Relaxed structures: HfTiO4

In HfTiO4, every O atom was replaced by S or Se. Each began in the structure of HfTiO4, and the atoms and the lattice relaxed within its symmetry.

HfTiO4 (P21/m), unstable to distortion according to a learned potential, relaxed in r2SCAN (VASP):
{"group": "P2_1/m", "cell": {"a": 5.272, "b": 3.37, "c": 7.404, "beta": 103.61}, "sites": [["Hf", "2e", 0.2571, 0.75, 0.3318], ["O", "2e", 0.061, 0.25, 0.3641], ["O", "2e", 0.1077, 0.25, 0.8652], ["O", "2e", 0.4157, 0.75, 0.1073], ["O", "2e", 0.4393, 0.75, 0.6236], ["Ti", "2e", 0.2788, 0.75, 0.8361]]}

HfTiS4 (P21/m), relaxed in r2SCAN (VASP):
{"group": "P2_1/m", "cell": {"a": 6.434, "b": 3.704, "c": 9.985, "beta": 107.81}, "sites": [["Hf", "2e", 0.2728, 0.75, 0.3166], ["S", "2e", 0.0542, 0.25, 0.3781], ["S", "2e", 0.0775, 0.25, 0.8862], ["S", "2e", 0.4281, 0.75, 0.6141], ["S", "2e", 0.4375, 0.75, 0.1114], ["Ti", "2e", 0.2759, 0.75, 0.8205]]}

HfTiS4 (P21/m), relaxed in PBE (VASP):
{"group": "P2_1/m", "cell": {"a": 6.45, "b": 3.713, "c": 10.005, "beta": 107.74}, "sites": [["Hf", "2e", 0.2724, 0.75, 0.3159], ["S", "2e", 0.0534, 0.25, 0.3786], ["S", "2e", 0.0784, 0.25, 0.8865], ["S", "2e", 0.428, 0.75, 0.614], ["S", "2e", 0.4372, 0.75, 0.1106], ["Ti", "2e", 0.2758, 0.75, 0.8201]]}

HfTiSe4 (P21/m), relaxed in r2SCAN (VASP):
{"group": "P2_1/m", "cell": {"a": 6.784, "b": 3.84, "c": 10.659, "beta": 107.65}, "sites": [["Hf", "2e", 0.2738, 0.75, 0.3149], ["Se", "2e", 0.0549, 0.25, 0.3804], ["Se", "2e", 0.075, 0.25, 0.8865], ["Se", "2e", 0.4273, 0.75, 0.6125], ["Se", "2e", 0.4381, 0.75, 0.1129], ["Ti", "2e", 0.275, 0.75, 0.8165]]}

HfTiSe4 (P21/m), relaxed in PBE (VASP):
{"group": "P2_1/m", "cell": {"a": 6.828, "b": 3.856, "c": 10.629, "beta": 107.73}, "sites": [["Hf", "2e", 0.2729, 0.75, 0.3148], ["Se", "2e", 0.0538, 0.25, 0.381], ["Se", "2e", 0.0757, 0.25, 0.8882], ["Se", "2e", 0.4273, 0.75, 0.6127], ["Se", "2e", 0.4367, 0.75, 0.1106], ["Ti", "2e", 0.2754, 0.75, 0.8183]]}
